Relaxed structures: Ga3P2As

The amount of Te in Ga3P2As was varied, by putting it in place of one As atom (site 1 of 2) in cells of 48 and 24 atoms. In each cell the atoms and the lattice relaxed.

Ga3P2As (Pm), relaxed in r2SCAN (our DFT code):
{"group": "Pm", "cell": {"a": 6.763, "b": 3.905, "c": 9.562, "beta": 90.01}, "sites": [["As", "1a", 0.001, 0, 0.2525], ["As", "1b", 0.8315, 0.5, 0.9134], ["Ga", "1a", 0.007, 0, 0.9976], ["Ga", "1a", 0.3344, 0, 0.6689], ["Ga", "1a", 0.659, 0, 0.3333], ["Ga", "1b", 0.1742, 0.5, 0.3397], ["Ga", "1b", 0.4933, 0.5, 0.0025], ["Ga", "1b", 0.8325, 0.5, 0.6581], ["P", "1a", 0.3353, 0, 0.917], ["P", "1a", 0.6639, 0, 0.5803], ["P", "1b", 0.1695, 0.5, 0.5865], ["P", "1b", 0.4986, 0.5, 0.2503]]}

Ga3P2As (Pm), relaxed in PBEsol (our DFT code):
{"group": "Pm", "cell": {"a": 6.748, "b": 3.897, "c": 9.542, "beta": 90.02}, "sites": [["As", "1a", 0.001, 0, 0.2526], ["As", "1b", 0.8312, 0.5, 0.9131], ["Ga", "1a", 0.0072, 0, 0.9975], ["Ga", "1a", 0.3345, 0, 0.669], ["Ga", "1a", 0.6586, 0, 0.3332], ["Ga", "1b", 0.1745, 0.5, 0.34], ["Ga", "1b", 0.493, 0.5, 0.0027], ["Ga", "1b", 0.8324, 0.5, 0.6577], ["P", "1a", 0.3356, 0, 0.917], ["P", "1a", 0.6637, 0, 0.5802], ["P", "1b", 0.1697, 0.5, 0.5869], ["P", "1b", 0.4986, 0.5, 0.2502]]}

Ga3P2As (Pm), relaxed in N12 (VASP):
{"group": "Pm", "cell": {"a": 6.722, "b": 3.881, "c": 9.504, "beta": 90.01}, "sites": [["As", "1a", 0.0001, 0, 0.2523], ["As", "1b", 0.8309, 0.5, 0.9131], ["Ga", "1a", 0.007, 0, 0.997], ["Ga", "1a", 0.3347, 0, 0.6684], ["Ga", "1a", 0.6581, 0, 0.3348], ["Ga", "1b", 0.1742, 0.5, 0.3389], ["Ga", "1b", 0.4925, 0.5, 0.0029], ["Ga", "1b", 0.8336, 0.5, 0.6577], ["P", "1a", 0.3353, 0, 0.9168], ["P", "1a", 0.6644, 0, 0.5812], ["P", "1b", 0.1702, 0.5, 0.586], ["P", "1b", 0.4987, 0.5, 0.2508]]}

Ga3P2As (Pm), relaxed in LDA (GPAW):
{"group": "Pm", "cell": {"a": 6.734, "b": 3.89, "c": 9.523, "beta": 90.02}, "sites": [["As", "1a", 0.0009, 0, 0.2524], ["As", "1b", 0.8314, 0.5, 0.9133], ["Ga", "1a", 0.0065, 0, 0.9977], ["Ga", "1a", 0.3344, 0, 0.6688], ["Ga", "1a", 0.6594, 0, 0.3331], ["Ga", "1b", 0.1737, 0.5, 0.3395], ["Ga", "1b", 0.4937, 0.5, 0.0024], ["Ga", "1b", 0.8324, 0.5, 0.6584], ["P", "1a", 0.3354, 0, 0.917], ["P", "1a", 0.6639, 0, 0.5804], ["P", "1b", 0.1694, 0.5, 0.5867], ["P", "1b", 0.4987, 0.5, 0.2502]]}

Ga3P2As (Pm), relaxed in r2SCAN+D4+SOC (our DFT code):
{"group": "Pm", "cell": {"a": 6.735, "b": 3.889, "c": 9.523, "beta": 90.02}, "sites": [["As", "1a", 0.001, 0, 0.2525], ["As", "1b", 0.8314, 0.5, 0.9133], ["Ga", "1a", 0.007, 0, 0.9976], ["Ga", "1a", 0.3344, 0, 0.6689], ["Ga", "1a", 0.6589, 0, 0.3332], ["Ga", "1b", 0.1742, 0.5, 0.3398], ["Ga", "1b", 0.4933, 0.5, 0.0025], ["Ga", "1b", 0.8324, 0.5, 0.658], ["P", "1a", 0.3354, 0, 0.917], ["P", "1a", 0.6638, 0, 0.5803], ["P", "1b", 0.1695, 0.5, 0.5867], ["P", "1b", 0.4986, 0.5, 0.2502]]}

Ga3P2As (Pm), relaxed in HSE06 (our DFT code):
{"group": "Pm", "cell": {"a": 6.782, "b": 3.914, "c": 9.587, "beta": 90.0}, "sites": [["As", "1a", 0.001, 0, 0.2525], ["As", "1b", 0.8315, 0.5, 0.9133], ["Ga", "1a", 0.007, 0, 0.9976], ["Ga", "1a", 0.3344, 0, 0.6688], ["Ga", "1a", 0.6589, 0, 0.3333], ["Ga", "1b", 0.1742, 0.5, 0.3397], ["Ga", "1b", 0.4933, 0.5, 0.0025], ["Ga", "1b", 0.8325, 0.5, 0.658], ["P", "1a", 0.3353, 0, 0.917], ["P", "1a", 0.6638, 0, 0.5804], ["P", "1b", 0.1695, 0.5, 0.5866], ["P", "1b", 0.4986, 0.5, 0.2503]]}

Te substituting for As (site 1 of 2) in Ga3P2As (Pm), 12.5% Te, relaxed in r2SCAN (our DFT code):
48
Lattice="6.8003 -7.859 0.0043 6.8003 7.859 0.0043 -6.7942 0 9.5925" pbc="T T T"
Ga 10.239 -1.965 0.042
Ga 3.439 1.947 0.035
Ga 10.239 1.982 0.039
Ga 6.64 -7.685 0.06
Ga 3.654 -1.965 0.097
Ga 6.64 3.756 0.06
P 3.418 -5.889 2.404
As 6.797 -3.93 2.429
P 3.419 -1.965 2.435
As 6.797 0 2.429
P 3.418 1.959 2.404
P 3.406 5.894 2.408
As -0.012 0.008 2.466
As 6.788 3.921 2.47
Ga 2.329 -3.939 3.204
Ga 2.329 0.01 3.204
Ga 9.127 0.01 3.185
Ga 2.327 3.92 3.181
Ga 5.613 -5.879 3.279
Ga 5.626 -1.965 3.263
Ga 5.613 1.949 3.279
Ga 5.601 5.894 3.265
P 2.304 3.909 5.55
P 2.288 -3.93 5.572
P -1.144 -1.965 5.626
P 5.625 -1.965 5.626
P 2.288 0 5.572
P 9.104 0.021 5.554
P -1.156 1.965 5.637
P 5.645 1.965 5.641
Ga 1.142 5.894 6.089
Ga 1.136 -5.891 6.293
Ga 1.149 -1.965 6.302
Ga 1.136 1.962 6.293
Ga 4.522 -3.941 6.42
Ga -2.262 -0.009 6.41
Ga 4.522 0.012 6.42
Ga 4.538 3.939 6.414
As 1.159 -5.877 8.75
P -2.243 -3.947 8.794
As 1.157 -1.965 8.756
P -2.243 0.018 8.794
P 4.484 0.01 8.803
As 1.159 1.948 8.75
P -2.317 3.92 8.799
Te 1.148 5.894 8.765
Ga -0.019 -3.921 9.576
Ga -0.019 -0.008 9.576

Te substituting for As (site 1 of 2) in Ga3P2As (Pm), 12.5% Te, relaxed in PBEsol (our DFT code):
48
Lattice="6.7917 -7.8329 0.0065 6.7917 7.8329 0.0065 -6.7825 0 9.579" pbc="T T T"
Ga 10.224 -1.958 0.049
Ga 3.435 1.941 0.04
Ga 10.226 1.975 0.046
Ga 6.63 -7.661 0.061
Ga 3.645 -1.958 0.1
Ga 6.63 3.744 0.061
P 3.417 -5.871 2.403
As 6.79 -3.917 2.428
P 3.417 -1.958 2.435
As 6.79 0.001 2.428
P 3.417 1.955 2.403
P 3.403 5.875 2.407
As -0.008 0.007 2.465
As 6.784 3.909 2.471
Ga 2.331 -3.928 3.201
Ga 2.331 0.011 3.201
Ga 9.117 0.009 3.185
Ga 2.325 3.907 3.178
Ga 5.605 -5.86 3.28
Ga 5.618 -1.958 3.264
Ga 5.605 1.944 3.28
Ga 5.591 5.875 3.265
P 9.097 0.022 5.549
P 2.305 3.895 5.543
P 2.29 -3.917 5.564
P -1.14 -1.958 5.619
P 5.618 -1.958 5.623
P 2.29 0 5.564
P -1.154 1.957 5.631
P 5.638 1.959 5.638
Ga 1.141 5.875 6.087
Ga 1.134 -5.871 6.282
Ga 1.148 -1.958 6.292
Ga 1.134 1.955 6.282
Ga 4.518 -3.928 6.415
Ga -2.26 -0.011 6.402
Ga 4.518 0.012 6.415
Ga 4.532 3.927 6.409
As 1.165 -5.858 8.735
As 1.16 -1.958 8.742
As 1.165 1.941 8.735
P -2.237 -3.935 8.78
P -2.237 0.019 8.78
P 4.479 0.008 8.792
P -2.313 3.908 8.785
Te 1.151 5.875 8.754
Ga -0.019 -3.909 9.564
Ga -0.019 -0.008 9.564

Te substituting for As (site 1 of 2) in Ga3P2As (Pm), 12.5% Te, relaxed in N12 (VASP):
48
Lattice="6.7685 -7.8018 0.0131 6.7685 7.8018 0.0131 -6.75 0 9.5449" pbc="T T T"
Ga 3.421 1.931 0.045
Ga 6.608 -7.632 0.07
Ga 3.628 -1.95 0.099
Ga 10.187 -1.95 0.056
Ga 10.19 1.97 0.058
Ga 6.608 3.731 0.07
P 3.411 -5.845 2.4
As 6.766 -3.903 2.427
P 3.411 -1.95 2.428
As 6.766 0.002 2.427
P 3.411 1.944 2.4
P 3.397 5.851 2.397
As -0.003 0.009 2.46
As 6.765 3.892 2.473
Ga 2.331 -3.91 3.202
Ga 2.331 0.009 3.202
Ga 9.09 0.009 3.171
Ga 2.321 3.892 3.158
Ga 5.585 -5.838 3.286
Ga 5.597 -1.95 3.261
Ga 5.585 1.937 3.286
Ga 5.573 5.851 3.26
P 9.072 0.02 5.53
P 2.303 3.881 5.517
P 2.291 -3.9 5.554
P -1.132 -1.95 5.599
P 5.607 -1.95 5.613
P 2.291 -0.001 5.554
P 5.625 1.95 5.632
P -1.143 1.951 5.619
Ga 1.143 5.851 6.069
Ga 1.137 -5.85 6.264
Ga 1.146 -1.95 6.272
Ga 1.137 1.949 6.264
Ga 4.511 -3.911 6.41
Ga -2.246 -0.01 6.38
Ga 4.511 0.01 6.41
Ga 4.522 3.911 6.393
As 1.168 -5.836 8.709
As 1.162 -1.95 8.715
As 1.168 1.935 8.709
Te 1.153 5.851 8.725
P -2.221 -3.918 8.752
P -2.221 0.017 8.752
P 4.476 0.009 8.777
P -2.293 3.891 8.764
Ga -0.013 -3.894 9.536
Ga -0.013 -0.007 9.536

Te substituting for As (site 1 of 2) in Ga3P2As (Pm), 12.5% Te, relaxed in LDA (GPAW):
48
Lattice="6.7735 -7.8195 0.0067 6.7735 7.8195 0.0067 -6.764 0 9.5553" pbc="T T T"
Ga 10.193 -1.955 0.046
Ga 3.423 1.94 0.036
Ga 10.196 1.97 0.043
Ga 6.624 -7.655 0.06
Ga 3.624 -1.955 0.094
Ga 6.624 3.746 0.06
P 3.406 -5.862 2.396
As 6.772 -3.911 2.422
P 3.404 -1.955 2.429
As 6.772 0.001 2.422
P 3.406 1.952 2.396
P 3.392 5.865 2.401
As -0.007 0.006 2.456
As 6.767 3.904 2.463
Ga 2.318 -3.921 3.193
Ga 2.318 0.011 3.193
Ga 9.087 0.008 3.178
Ga 2.313 3.901 3.171
Ga 5.595 -5.851 3.266
Ga 5.608 -1.955 3.251
Ga 5.595 1.941 3.266
Ga 5.582 5.865 3.253
P 9.071 0.022 5.54
P 2.297 3.887 5.534
P 2.282 -3.91 5.554
P -1.136 -1.955 5.605
P 5.602 -1.955 5.609
P 2.282 0 5.554
P -1.149 1.954 5.616
P 5.625 1.956 5.623
Ga 1.137 5.865 6.084
Ga 1.132 -5.86 6.275
Ga 1.145 -1.955 6.284
Ga 1.132 1.951 6.275
Ga 4.506 -3.922 6.397
Ga -2.252 -0.01 6.385
Ga 4.506 0.012 6.397
Ga 4.521 3.92 6.392
As 1.162 -5.847 8.717
As 1.156 -1.955 8.724
As 1.162 1.937 8.717
Te 1.149 5.865 8.732
P -2.232 -3.929 8.758
P -2.232 0.019 8.758
P 4.47 0.006 8.77
P -2.303 3.903 8.763
Ga -0.014 -3.902 9.544
Ga -0.014 -0.008 9.544

Te substituting for As (site 1 of 2) in Ga3P2As (Pm), 12.5% Te, relaxed in r2SCAN+D4+SOC (our DFT code):
48
Lattice="6.7556 -7.8369 0.0087 6.7556 7.8369 0.0087 -6.7433 0 9.5356" pbc="T T T"
Ga 10.175 -1.959 0.049
Ga 3.419 1.942 0.034
Ga 10.174 1.977 0.043
Ga 6.597 -7.662 0.065
Ga 3.633 -1.959 0.097
Ga 6.597 3.743 0.065
P 3.394 -5.872 2.392
As 6.753 -3.919 2.421
P 3.395 -1.959 2.425
As 6.753 0 2.421
P 3.394 1.953 2.392
P 3.383 5.878 2.399
As -0.011 0.007 2.454
As 6.745 3.911 2.463
Ga 2.317 -3.926 3.189
Ga 2.317 0.008 3.189
Ga 9.07 0.009 3.175
Ga 2.315 3.91 3.166
Ga 5.578 -5.862 3.265
Ga 5.593 -1.959 3.251
Ga 5.578 1.944 3.265
Ga 5.568 5.878 3.253
P 2.276 -3.918 5.544
P 2.276 0 5.544
P 9.048 0.022 5.531
P 2.292 3.897 5.522
P -1.136 -1.959 5.596
P 5.588 -1.959 5.602
P -1.144 1.96 5.609
P 5.611 1.959 5.617
Ga 1.14 5.878 6.048
Ga 1.138 -5.874 6.259
Ga 1.145 -1.959 6.265
Ga 1.138 1.956 6.259
Ga 4.498 -3.93 6.387
Ga -2.243 -0.008 6.372
Ga 4.498 0.011 6.387
Ga 4.513 3.926 6.38
As 1.158 -5.861 8.702
P -2.225 -3.937 8.743
As 1.155 -1.959 8.709
P -2.225 0.019 8.743
As 1.158 1.943 8.702
P -2.299 3.909 8.749
Te 1.146 5.878 8.718
P 4.457 0.009 8.757
Ga -0.012 -3.912 9.524
Ga -0.012 -0.007 9.524

Te substituting for As (site 1 of 2) in Ga3P2As (Pm), 12.5% Te, relaxed in HSE06 (our DFT code):
48
Lattice="6.8107 -7.8658 0.0048 6.8107 7.8658 0.0048 -6.8039 0 9.6106" pbc="T T T"
Ga 10.252 -1.966 0.043
Ga 3.442 1.95 0.036
Ga 10.253 1.983 0.041
Ga 6.649 -7.69 0.059
Ga 3.654 -1.966 0.095
Ga 6.649 3.757 0.059
P 3.423 -5.895 2.41
As 6.809 -3.934 2.434
P 3.424 -1.966 2.439
As 6.809 0.001 2.434
P 3.423 1.963 2.41
P 3.411 5.899 2.413
As -0.009 0.007 2.468
As 6.802 3.926 2.473
Ga 2.336 -3.943 3.21
Ga 2.336 0.01 3.21
Ga 9.142 0.008 3.193
Ga 2.331 3.924 3.189
Ga 5.621 -5.885 3.285
Ga 5.635 -1.966 3.271
Ga 5.621 1.953 3.285
Ga 5.609 5.899 3.272
P 2.296 -3.933 5.581
P -1.144 -1.966 5.637
P 5.635 -1.966 5.639
P 2.296 0 5.581
P 9.12 0.02 5.565
P -1.156 1.965 5.648
P 2.309 3.913 5.561
P 5.655 1.968 5.653
Ga 1.144 5.899 6.111
Ga 1.139 -5.896 6.308
Ga 1.151 -1.966 6.318
Ga 1.139 1.963 6.308
Ga 4.534 -3.945 6.432
Ga -2.264 -0.009 6.421
Ga 4.534 0.012 6.432
Ga 4.547 3.942 6.426
As 1.16 -5.882 8.768
P -2.248 -3.952 8.808
As 1.156 -1.966 8.775
P -2.248 0.019 8.808
P 4.492 0.009 8.818
As 1.16 1.949 8.768
P -2.319 3.924 8.813
Te 1.146 5.899 8.786
Ga -0.024 -3.925 9.594
Ga -0.024 -0.008 9.594

Te substituting for As (site 1 of 2) in Ga3P2As (Pm), 25% Te, relaxed in r2SCAN (our DFT code):
24
Lattice="0 7.8926 0 -6.8649 3.9463 -0.0314 0.0443 -3.9463 9.6207" pbc="T T T"
Ga -3.388 5.919 0.024
Ga -0.143 0.16 0.059
Ga -3.21 1.973 0.081
Ga -0.143 3.786 0.059
P -3.391 1.973 2.421
P -3.403 5.919 2.4
As 0.007 0.007 2.479
As 0.007 3.94 2.479
Ga -4.496 3.948 3.17
Ga -4.496 7.891 3.17
Ga -1.194 1.973 3.297
Ga -1.198 5.919 3.264
P -4.514 3.922 5.543
P -4.514 7.916 5.543
P -1.141 5.919 5.636
P -1.166 1.973 5.654
Ga -5.694 5.919 6.052
Ga -5.705 1.973 6.269
Ga -2.273 -0.013 6.41
Ga -2.273 3.96 6.41
As -5.643 1.973 8.739
Te -5.665 5.919 8.746
P -2.263 0.012 8.806
P -2.263 3.935 8.806

Te substituting for As (site 1 of 2) in Ga3P2As (Pm), 25% Te, relaxed in PBEsol (our DFT code):
24
Lattice="0 7.8563 0 -6.8654 3.9281 -0.0258 0.0364 -3.9281 9.6044" pbc="T T T"
Ga -3.389 5.892 0.03
Ga -0.146 0.161 0.058
Ga -3.212 1.964 0.083
Ga -0.146 3.767 0.058
P -3.392 1.964 2.422
P -3.405 5.892 2.399
As 0.007 0.006 2.477
As 0.007 3.923 2.477
Ga -4.5 3.93 3.17
Ga -4.5 7.854 3.17
Ga -1.198 1.964 3.294
Ga -1.204 5.892 3.259
P -4.515 3.903 5.538
P -4.515 7.881 5.538
P -1.17 1.964 5.649
P -1.145 5.892 5.627
Ga -5.7 5.892 6.048
Ga -5.713 1.964 6.257
Ga -2.28 -0.015 6.402
Ga -2.28 3.943 6.402
As -5.644 1.964 8.722
Te -5.67 5.892 8.735
P -2.272 0.015 8.789
P -2.272 3.913 8.789

Te substituting for As (site 1 of 2) in Ga3P2As (Pm), 25% Te, relaxed in N12 (VASP):
24
Lattice="0 7.8265 0 -6.8404 3.9132 -0.0246 0.0348 -3.9132 9.5729" pbc="T T T"
Ga -3.373 5.87 0.012
Ga -0.152 0.158 0.065
Ga -3.197 1.957 0.081
Ga -0.152 3.755 0.065
P -3.382 1.957 2.412
P -3.394 5.87 2.382
As 0.004 0.003 2.472
As 0.004 3.911 2.472
Ga -4.484 3.917 3.168
Ga -4.484 7.822 3.168
Ga -1.197 1.957 3.277
Ga -1.208 5.87 3.257
P -4.499 3.89 5.523
P -4.499 7.85 5.523
P -1.16 1.957 5.621
P -1.136 5.87 5.61
Ga -5.679 5.87 6.037
Ga -5.69 1.957 6.248
Ga -2.266 -0.013 6.372
Ga -2.266 3.926 6.372
As -5.633 1.957 8.701
Te -5.654 5.87 8.71
P -2.261 0.012 8.754
P -2.261 3.901 8.754

Te substituting for As (site 1 of 2) in Ga3P2As (Pm), 25% Te, relaxed in LDA (GPAW):
24
Lattice="0 7.8361 0 -6.8483 3.9181 -0.0212 0.0301 -3.9181 9.5736" pbc="T T T"
Ga -3.386 5.877 0.03
Ga -0.135 0.152 0.056
Ga -3.216 1.959 0.078
Ga -0.135 3.766 0.056
P -3.388 1.959 2.416
P -3.4 5.877 2.395
As 0.007 0.005 2.467
As 0.007 3.913 2.467
Ga -4.497 3.92 3.163
Ga -1.197 5.877 3.245
Ga -4.497 7.834 3.163
Ga -1.191 1.959 3.276
P -4.51 3.893 5.528
P -4.51 7.862 5.528
P -1.17 1.959 5.63
P -1.144 5.877 5.609
Ga -5.691 5.877 6.045
Ga -5.703 1.959 6.25
Ga -2.278 -0.014 6.381
Ga -2.278 3.932 6.381
As -5.637 1.959 8.701
Te -5.662 5.877 8.71
P -2.271 0.017 8.762
P -2.271 3.901 8.762

Te substituting for As (site 1 of 2) in Ga3P2As (Pm), 25% Te, relaxed in r2SCAN+D4+SOC (our DFT code):
24
Lattice="0 7.8667 0 -6.8156 3.9333 -0.025 0.0352 -3.9333 9.549" pbc="T T T"
Ga -3.361 5.9 0.025
Ga -0.141 0.161 0.057
Ga -3.176 1.967 0.079
Ga -0.141 3.772 0.057
P -3.374 1.967 2.403
P -3.385 5.9 2.388
As 0.002 0.006 2.462
As 0.002 3.928 2.462
Ga -4.465 3.933 3.15
Ga -1.192 5.9 3.242
Ga -4.465 7.867 3.15
Ga -1.189 1.967 3.271
P -4.487 3.909 5.509
P -4.487 7.891 5.509
P -1.163 1.967 5.617
P -1.141 5.9 5.6
Ga -5.654 5.9 6.004
Ga -5.666 1.967 6.225
Ga -2.26 -0.009 6.363
Ga -2.26 3.942 6.363
P -2.259 0.014 8.742
As -5.611 1.967 8.679
P -2.259 3.919 8.742
Te -5.634 5.9 8.687

Te substituting for As (site 1 of 2) in Ga3P2As (Pm), 25% Te, relaxed in HSE06 (our DFT code):
24
Lattice="0 7.8943 0 -6.8662 3.9472 -0.0031 0.0045 -3.9472 9.6219" pbc="T T T"
Ga -3.381 5.921 0.034
Ga -0.147 0.167 0.057
Ga -3.203 1.974 0.089
Ga -0.147 3.78 0.057
P -3.41 1.974 2.43
P -3.417 5.921 2.414
As -0.007 0.007 2.479
As -0.007 3.94 2.479
Ga -4.512 3.947 3.191
Ga -4.512 7.894 3.191
Ga -1.208 1.974 3.297
Ga -1.205 5.921 3.271
P -4.539 3.925 5.566
P -1.161 5.921 5.647
P -4.539 7.916 5.566
P -1.187 1.974 5.659
Ga -5.719 5.921 6.081
Ga -5.72 1.974 6.293
Ga -2.295 -0.008 6.419
Ga -2.295 3.955 6.419
P -2.307 0.013 8.814
As -5.676 1.974 8.765
P -2.307 3.934 8.814
Te -5.71 5.921 8.777
